Relaxed structures: YSc2Sb3

Films of YSc2Sb3 with (100) faces were cut to different thicknesses. Each has the bulk's composition, and bare surfaces. Indices refer to the conventional cell of the ordered crystal (I4/mmm). On the cubic axes of the simpler crystal in which Sc and Y aren't told apart, (100) is of the type {110}. The in-plane lattice was held at the bulk's, and all atoms relaxed.

The (100) surface of YSc2Sb3 (I4/mmm), 4.2 Å film, relaxed in r2SCAN:
12
Lattice="17.949 0 0 0 4.2511 0 0 0 15.0955" pbc="T T F"
Sb 5.864 2.126 6.236
Sb 12.085 2.126 6.236
Sb 0 2.126 6.37
Y 8.974 2.126 6.695
Sc 2.976 2.126 7.008
Sc 14.973 2.126 7.008
Sc 5.999 0 8.088
Sc 11.95 0 8.088
Y 0 0 8.401
Sb 8.974 0 8.726
Sb 3.111 0 8.859
Sb 14.838 0 8.859

The (100) surface of YSc2Sb3 (I4/mmm), 4.2 Å film, relaxed in PBEsol:
12
Lattice="17.6977 0 0 0 4.191 0 0 0 15.0955" pbc="T T F"
Sb 5.783 2.095 6.244
Sb 11.914 2.095 6.244
Sb 0 2.095 6.369
Y 8.849 2.095 6.685
Sc 2.93 2.095 6.992
Sc 14.768 2.095 6.992
Sc 5.919 0 8.104
Sc 11.778 0 8.104
Y 0 0 8.411
Sb 8.849 0 8.727
Sb 3.065 0 8.852
Sb 14.632 0 8.852

The (100) surface of YSc2Sb3 (I4/mmm), 6.3 Å film, relaxed in r2SCAN:
18
Lattice="17.949 0 0 0 4.2511 0 0 0 17.1911" pbc="T T F"
Sb 0 2.126 6.254
Sb 5.876 2.126 6.373
Sb 12.073 2.126 6.373
Y 8.974 2.126 6.542
Sc 2.94 2.126 6.705
Sc 15.009 2.126 6.705
Y 0 0 8.596
Sb 3.058 0 8.596
Sc 5.98 0 8.596
Sb 8.974 0 8.596
Sc 11.969 0 8.596
Sb 14.89 0 8.596
Sc 2.94 2.126 10.486
Sc 15.009 2.126 10.486
Y 8.974 2.126 10.649
Sb 5.876 2.126 10.818
Sb 12.073 2.126 10.818
Sb 0 2.126 10.937

The (100) surface of YSc2Sb3 (I4/mmm), 6.3 Å film, relaxed in PBEsol:
18
Lattice="17.6977 0 0 0 4.191 0 0 0 17.1911" pbc="T T F"
Sb 0 2.095 6.264
Sb 5.794 2.095 6.39
Sb 11.904 2.095 6.39
Y 8.849 2.095 6.55
Sc 2.894 2.095 6.715
Sc 14.804 2.095 6.715
Y 0 0 8.596
Sb 3.024 0 8.596
Sc 5.908 0 8.596
Sb 8.849 0 8.596
Sc 11.79 0 8.596
Sb 14.674 0 8.596
Sc 2.894 2.095 10.476
Sc 14.804 2.095 10.476
Y 8.849 2.095 10.641
Sb 5.794 2.095 10.801
Sb 11.904 2.095 10.801
Sb 0 2.095 10.927

The (100) surface of YSc2Sb3 (I4/mmm), 8.4 Å film, relaxed in r2SCAN:
24
Lattice="17.949 0 0 0 4.2511 0 0 0 19.2866" pbc="T T F"
Sb 0 2.126 6.251
Sb 5.864 2.126 6.326
Sb 12.085 2.126 6.326
Y 8.974 2.126 6.551
Sc 2.947 2.126 6.85
Sc 15.002 2.126 6.85
Y 0 0 8.434
Sc 5.98 0 8.358
Sc 11.969 0 8.358
Sb 8.974 0 8.565
Sb 3.054 0 8.721
Sb 14.895 0 8.721
Sb 5.92 2.126 10.565
Sb 12.029 2.126 10.565
Sb 0 2.126 10.722
Sc 2.995 2.126 10.929
Y 8.974 2.126 10.852
Sc 14.954 2.126 10.929
Sc 6.027 0 12.437
Sc 11.922 0 12.437
Y 0 0 12.735
Sb 3.111 0 12.96
Sb 8.974 0 13.036
Sb 14.838 0 12.96

The (100) surface of YSc2Sb3 (I4/mmm), 8.4 Å film, relaxed in PBEsol:
24
Lattice="17.6977 0 0 0 4.191 0 0 0 19.2866" pbc="T T F"
Sb 0 2.095 6.26
Sb 5.783 2.095 6.355
Sb 11.915 2.095 6.355
Y 8.849 2.095 6.583
Sc 2.911 2.095 6.884
Sc 14.787 2.095 6.884
Sc 5.908 0 8.394
Sc 11.79 0 8.394
Y 0 0 8.459
Sb 8.849 0 8.599
Sb 3.016 0 8.757
Sb 14.682 0 8.757
Sb 5.833 2.095 10.53
Sb 11.865 2.095 10.53
Sb 0 2.095 10.688
Y 8.849 2.095 10.828
Sc 2.941 2.095 10.893
Sc 14.756 2.095 10.893
Sc 5.938 0 12.402
Sc 11.759 0 12.402
Y 0 0 12.704
Sb 3.066 0 12.931
Sb 14.632 0 12.931
Sb 8.849 0 13.026
